Computed properties of Ag3PdZn4 (R-3m)

Ag3PdZn4 was derived from CuZn (R-3m; itself made from Zn by substitution) by replacing Cu by Ag, then replacing 25% of the Ag by Pd in an ordered pattern.

The geometry is from PBEsol (GPAW, 500 eV cutoff) under symmetry constraints. Values from the machine-learned potential SevenNet-0 follow a separate relaxation.

Computing times, on virtual CPUs of a shared server
Method | k-points | One run
PBEsol (GPAW) | 9×9×9 | 5.1 min on 4 CPUs
SevenNet-0 | n/a | under 1 s on 1 CPU
One run is the wall time to compute the 8-atom cell from scratch, at fixed geometry with those k-points, plus any analysis of its bands, orbitals and charges, which differs between methods.

The density of states is a broadened average over interpolated bands, and can be 20% or more from the value at the Fermi level itself.

The crystal is trigonal (R-3m). Its primitive cell in extended XYZ format, in Å:
8
Lattice="0 -3.2705 -4.3128 -2.8323 1.6352 -4.3128 2.8323 1.6352 -4.3128" pbc="T T T"
Pd 0 0 0
Ag 0 1.635 -4.313
Ag 1.416 -0.818 -4.313
Ag -1.416 -0.818 -4.313
Zn -1.416 0.818 -2.156
Zn 1.416 0.818 -2.156
Zn 0 0 -6.469
Zn 0 -1.635 -2.156

Property | PBEsol | SevenNet-0
Formation energy (eV/atom) | −0.150 | −0.179
Volume per atom (Å³) | 14.98 | 16.10
Bulk modulus (GPa) | n/a | 93
Density of states within 0.4 eV of E_F (states/eV per atom) | 0.27 | n/a

It has no band gap in PBEsol.

At 0 K, SevenNet-0 finds no imaginary vibration in a supercell of 64 atoms. Its PBEsol energy of mixing from AgZn and PdZn in the R-3m structure is −11 meV/atom.